Relaxed structures: ScTeS

One point defect at a time was put into ScTeS: Sc vacancy; Te-on-Sc antisite; O interstitial. The perfect cell has 36 atoms. Its lattice was held, and the atoms relaxed.

ScTeS (Cmcm), relaxed in r2SCAN:
{"group": "Cmcm", "cell": {"a": 3.978, "b": 14.544, "c": 5.278}, "sites": [["S", "4c", 0, 0.1968, 0.75], ["Sc", "4c", 0, 0.1905, 0.25], ["Te", "4c", 0, 0.462, 0.75]]}

ScTeS (Cmcm), relaxed in PBEsol:
{"group": "Cmcm", "cell": {"a": 3.868, "b": 14.368, "c": 5.199}, "sites": [["S", "4c", 0, 0.191, 0.75], ["Sc", "4c", 0, 0.1945, 0.25], ["Te", "4c", 0, 0.461, 0.75]]}

A neutral Sc vacancy in ScTeS (Cmcm), 36-atom cell, relaxed in r2SCAN:
{"group": "Imm2", "cell": {"a": 10.555, "b": 11.934, "c": 14.544}, "sites": [["S", "2a", 0, 0, 0.6747], ["S", "2b", 0, 0.5, 0.1758], ["S", "4c", 0.2397, 0.5, 0.5748], ["S", "4d", 0, 0.1797, 0.1809], ["S", "4d", 0, 0.3292, 0.6776], ["S", "8e", 0.2499, 0.3346, 0.0721], ["Sc", "2b", 0, 0.5, 0.5686], ["Sc", "4c", 0.2487, 0, 0.6851], ["Sc", "4d", 0, 0.1697, 0.5636], ["Sc", "4d", 0, 0.3306, 0.0661], ["Sc", "8e", 0.2434, 0.1626, 0.1809], ["Te", "2a", 0, 0, 0.411], ["Te", "2b", 0, 0.5, 0.9083], ["Te", "4c", 0.249, 0, 0.3382], ["Te", "4d", 0, 0.1531, 0.915], ["Te", "4d", 0, 0.3349, 0.4114], ["Te", "8e", 0.2437, 0.1689, 0.8381]]}

A neutral Sc vacancy in ScTeS (Cmcm), 36-atom cell, relaxed in PBEsol:
{"group": "Imm2", "cell": {"a": 10.399, "b": 11.604, "c": 14.368}, "sites": [["S", "2a", 0, 0, 0.6814], ["S", "2b", 0, 0.5, 0.1828], ["S", "4c", 0.2413, 0.5, 0.5682], ["S", "4d", 0, 0.1754, 0.1848], ["S", "4d", 0, 0.3311, 0.6832], ["S", "8e", 0.2496, 0.3336, 0.0664], ["Sc", "2b", 0, 0.5, 0.5705], ["Sc", "4c", 0.2487, 0, 0.6809], ["Sc", "4d", 0, 0.1689, 0.568], ["Sc", "4d", 0, 0.3313, 0.0703], ["Sc", "8e", 0.2441, 0.1627, 0.1778], ["Te", "2a", 0, 0, 0.413], ["Te", "2b", 0, 0.5, 0.9109], ["Te", "4c", 0.2489, 0, 0.3368], ["Te", "4d", 0, 0.1512, 0.9176], ["Te", "4d", 0, 0.334, 0.4125], ["Te", "8e", 0.2437, 0.1684, 0.8369]]}

A neutral Te-on-Sc antisite in ScTeS (Cmcm), 36-atom cell, relaxed in r2SCAN:
{"group": "Imm2", "cell": {"a": 10.555, "b": 11.934, "c": 14.544}, "sites": [["S", "2a", 0, 0, 0.6811], ["S", "2b", 0, 0.5, 0.1787], ["S", "4c", 0.2308, 0.5, 0.5873], ["S", "4d", 0, 0.1731, 0.175], ["S", "4d", 0, 0.3242, 0.6843], ["S", "8e", 0.25, 0.166, 0.5725], ["Sc", "2b", 0, 0.5, 0.58], ["Sc", "4c", 0.2487, 0.5, 0.1848], ["Sc", "4d", 0, 0.1659, 0.5689], ["Sc", "4d", 0, 0.3338, 0.0679], ["Sc", "8e", 0.2451, 0.1664, 0.187], ["Te", "2a", 0, 0, 0.0011], ["Te", "2a", 0, 0, 0.4154], ["Te", "2b", 0, 0.5, 0.9113], ["Te", "4c", 0.2469, 0, 0.3407], ["Te", "4d", 0, 0.1852, 0.893], ["Te", "4d", 0, 0.3362, 0.4211], ["Te", "8e", 0.2408, 0.3339, 0.3371]]}

A neutral Te-on-Sc antisite in ScTeS (Cmcm), 36-atom cell, relaxed in PBEsol:
{"group": "Imm2", "cell": {"a": 10.399, "b": 11.604, "c": 14.368}, "sites": [["S", "2a", 0, 0, 0.6886], ["S", "2b", 0, 0.5, 0.1858], ["S", "4c", 0.2341, 0.5, 0.5781], ["S", "4d", 0, 0.166, 0.1779], ["S", "4d", 0, 0.3273, 0.6895], ["S", "8e", 0.2498, 0.1668, 0.567], ["Sc", "2b", 0, 0.5, 0.5811], ["Sc", "4c", 0.2487, 0.5, 0.1809], ["Sc", "4d", 0, 0.1648, 0.5739], ["Sc", "4d", 0, 0.3344, 0.0721], ["Sc", "8e", 0.2463, 0.1669, 0.1834], ["Te", "2a", 0, 0, 0.0087], ["Te", "2a", 0, 0, 0.4171], ["Te", "2b", 0, 0.5, 0.914], ["Te", "4c", 0.2472, 0, 0.3386], ["Te", "4d", 0, 0.1908, 0.8968], ["Te", "4d", 0, 0.3344, 0.4221], ["Te", "8e", 0.2407, 0.3344, 0.3359]]}

A neutral O interstitial in ScTeS (Cmcm), 36-atom cell, relaxed in r2SCAN:
37
Lattice="0 0 10.5554 5.9672 7.2722 5.2777 -5.9672 7.2722 -5.2777" pbc="T T T"
Te -3.978 6.882 -3.495
S -2.006 4.323 -1.293
Sc -2.034 9.916 -1.336
Te -3.978 7.738 -0.902
Sc 0.313 11.762 1.223
S 0.046 2.815 1.27
Sc -1.95 4.439 1.302
Te -0.016 6.692 1.263
S -1.932 10.156 1.308
Te -3.978 6.627 1.721
S -1.718 4.347 3.841
Sc 0.045 2.644 3.942
S 1.989 4.316 3.923
Sc -1.97 9.985 3.909
Te -0.013 7.715 3.983
Te 3.991 7.715 3.983
Sc 1.989 9.929 4.043
S 0.016 11.595 3.984
Te -3.978 7.798 4.265
Sc -2.302 4.49 6.501
S -2.035 10.088 6.547
S -0.058 2.884 6.586
Sc 1.989 4.445 6.569
Te -0.063 6.65 6.585
Te 4.041 6.65 6.585
Sc -0.039 11.711 6.579
S 1.989 10.141 6.684
S -0.271 11.619 9.118
Sc -0.019 2.713 9.187
S 1.989 4.347 9.184
Te 0.06 7.817 9.207
Te 3.918 7.817 9.207
Sc 1.989 10.312 9.379
O 1.989 11.876 10.662
Sc 1.989 4.486 11.83
Te 3.994 6.692 11.819
S 1.989 9.712 12.155

A neutral O interstitial in ScTeS (Cmcm), 36-atom cell, relaxed in PBEsol:
37
Lattice="0 0 10.399 5.8018 7.1838 5.1995 -5.8018 7.1838 -5.1995" pbc="T T T"
S -1.957 4.351 -1.29
Sc -1.966 9.879 -1.322
Te -3.868 7.689 -0.95
Sc 0.26 11.558 1.234
S 0.034 2.691 1.256
Sc -1.903 4.328 1.275
Te -0.009 6.587 1.275
S -1.866 9.948 1.285
Te -3.868 6.529 1.616
S -1.678 4.407 3.774
Sc 0.032 2.695 3.878
S 1.934 4.366 3.874
Te -0.019 7.634 3.942
Te 3.887 7.634 3.942
Sc -1.922 9.916 3.862
S 0.023 11.535 3.909
Sc 1.934 9.844 3.964
Te -3.868 7.705 4.16
Sc -2.194 4.374 6.433
S -0.068 2.764 6.485
Sc 1.934 4.332 6.474
Te -0.049 6.554 6.524
Te 3.917 6.554 6.524
S -1.968 9.875 6.456
Sc -0.031 11.512 6.474
S 1.934 9.922 6.581
Te -3.868 6.777 6.902
S -0.256 11.591 8.973
Sc -0.012 2.732 9.062
S 1.934 4.376 9.057
Te 0.059 7.748 9.1
Te 3.809 7.748 9.1
Sc 1.934 10.194 9.228
O 1.934 11.722 10.541
Sc 1.934 4.366 11.659
Te 3.877 6.587 11.674
S 1.934 9.516 11.95
